Monoclinic WRe3P6Sb2 from first principles

WRe3P6Sb2 was built from WMo3P6As2 (Cm; itself made from Mo2P3As by substitution) by replacing As by Sb, then replacing Mo by Re.

Our DFT code relaxed the cell in r2SCAN, with our DFT code's soft PAW datasets, plane waves to 500 eV, Gaussian smearing of 0.1 eV. That geometry also served for the hybrid HSE06 (our DFT code). A copy was also relaxed with PBEsol (our DFT code).

Computing times, on virtual CPUs of a shared AMD EPYC server
Method | k-points | One run
r2SCAN (our DFT code) | 10×10×3 | 3 min on 1 CPU
r2SCAN (VASP) | 10×10×3 | not given
PBEsol (our DFT code) | 10×10×3 | 2 min on 1 CPU
r2SCAN (our DFT code, second run) | 10×10×3 | 96 s on 1 CPU
OFR2 (VASP) | 10×10×3 | not given
HSE06 (our DFT code) | 10×10×3 | 1.8 min on 8 CPUs
One run is the wall time to compute the 12-atom cell from scratch, at fixed geometry with those k-points, plus any analysis of its bands, orbitals and charges, which differs between methods.

A machine-learned potential finds that this structure, once disturbed, distorts and gains at least 37 meV per atom. The formation energy's elemental references include orthorhombic P. HSE06 tends to make a metal's bands too wide and its moments too large, so a GGA is often nearer to measurement. The density of states is a broadened average over interpolated bands, and can be 20% or more from the value at the Fermi level itself.

Property | r2SCAN | HSE06 | PBEsol
Formation energy (eV/atom) | −0.077 | n/a | −0.135
Volume per atom (Å³) | 16.49 | n/a | 16.00
Density of states within 0.4 eV of E_F (states/eV per atom) | 0.30 | 0.23 | 0.38

It has no band gap in r2SCAN. It has none in HSE06 either.

At 0 K, the machine-learned potential SevenNet-l3i5 finds it unstable, with imaginary vibration in a supercell of 48 atoms (down to 59i cm⁻¹).

data_WRe3P6Sb2
_symmetry_space_group_name_H-M 'Cm'
_symmetry_Int_Tables_number 8
_cell_length_a 11.509
_cell_length_b 3.128
_cell_length_c 10.998
_cell_angle_alpha 90
_cell_angle_beta 91.46
_cell_angle_gamma 90
loop_
_atom_site_label
_atom_site_fract_x
_atom_site_fract_y
_atom_site_fract_z
P1 0.7009 0 0.5863
P2 0.4543 0 0.683
P3 0.5481 0 0.9563
P4 0.6877 0 0.1039
P5 0.4338 0 0.1895
P6 0.5652 0 0.4347
Sb1 0.3015 0 0.8482
Sb2 0.2966 0 0.3556
Re1 0.1104 0 0.7129
Re2 0.914 0 0.515
Re3 0.8998 0 0.0266
W1 0.0875 0 0.246